Relaxed structures: W4S5Te3

Biaxial strain was applied to W4S5Te3 in the (100) plane. Positive strain is tensile. Indices refer to the conventional cell of the ordered crystal (Cm). The atoms and the rest of the lattice relaxed, so that the only stress is the imposed one.

W4S5Te3 (Cm), -1.2% biaxial strain in the (100) plane, relaxed in PBE+D3(BJ):
{"group": "Cm", "cell": {"a": 26.622, "b": 3.241, "c": 5.55, "beta": 99.39}, "sites": [["S", "2a", 0.0616, 0.5, 0.8848], ["S", "2a", 0.0636, 0, 0.3853], ["S", "2a", 0.1796, 0.5, 0.9766], ["S", "2a", 0.3191, 0.5, 0.5208], ["S", "2a", 0.4337, 0, 0.1109], ["Te", "2a", 0.1965, 0, 0.4903], ["Te", "2a", 0.3003, 0, 0.0096], ["Te", "2a", 0.4512, 0.5, 0.6259], ["W", "2a", 0.1211, 0, 0.7687], ["W", "2a", 0.1213, 0.5, 0.2613], ["W", "2a", 0.3758, 0, 0.7342], ["W", "2a", 0.3763, 0.5, 0.2318]]}

W4S5Te3 (Cm), -2.4% biaxial strain in the (100) plane, relaxed in PBE+D3(BJ):
{"group": "Cm", "cell": {"a": 26.748, "b": 3.201, "c": 5.483, "beta": 99.24}, "sites": [["S", "2a", 0.0659, 0.5, 0.8886], ["S", "2a", 0.1812, 0, 0.4794], ["S", "2a", 0.3203, 0, 0.0233], ["S", "2a", 0.4369, 0.5, 0.6155], ["S", "2a", 0.4385, 0, 0.1153], ["Te", "2a", 0.0485, 0, 0.3737], ["Te", "2a", 0.2, 0.5, 0.9905], ["Te", "2a", 0.3031, 0.5, 0.5097], ["W", "2a", 0.1237, 0, 0.768], ["W", "2a", 0.1242, 0.5, 0.2655], ["W", "2a", 0.3788, 0, 0.7379], ["W", "2a", 0.379, 0.5, 0.2325]]}

W4S5Te3 (Cm), -3.6% biaxial strain in the (100) plane, relaxed in PBE+D3(BJ):
{"group": "Cm", "cell": {"a": 26.874, "b": 3.162, "c": 5.415, "beta": 99.09}, "sites": [["S", "2a", 0.0655, 0.5, 0.8879], ["S", "2a", 0.1815, 0, 0.4793], ["S", "2a", 0.3202, 0, 0.0234], ["S", "2a", 0.4374, 0.5, 0.6165], ["S", "2a", 0.4387, 0, 0.1156], ["Te", "2a", 0.0482, 0, 0.3732], ["Te", "2a", 0.2002, 0.5, 0.9905], ["Te", "2a", 0.3027, 0.5, 0.5098], ["W", "2a", 0.1236, 0, 0.7677], ["W", "2a", 0.1242, 0.5, 0.2652], ["W", "2a", 0.3789, 0, 0.7372], ["W", "2a", 0.379, 0.5, 0.2338]]}

W4S5Te3 (Cm), -3.6% biaxial strain in the (100) plane, other dimensions held, relaxed in PBE+D3(BJ):
{"group": "Cm", "cell": {"a": 26.479, "b": 3.162, "c": 5.415, "beta": 99.17}, "sites": [["S", "2a", 0.0643, 0.5, 0.8876], ["S", "2a", 0.182, 0, 0.48], ["S", "2a", 0.3197, 0, 0.023], ["S", "2a", 0.4384, 0.5, 0.6171], ["S", "2a", 0.4397, 0, 0.1154], ["Te", "2a", 0.0473, 0, 0.3728], ["Te", "2a", 0.201, 0.5, 0.9908], ["Te", "2a", 0.3019, 0.5, 0.5092], ["W", "2a", 0.1234, 0, 0.7682], ["W", "2a", 0.124, 0.5, 0.265], ["W", "2a", 0.379, 0, 0.737], ["W", "2a", 0.3793, 0.5, 0.2338]]}
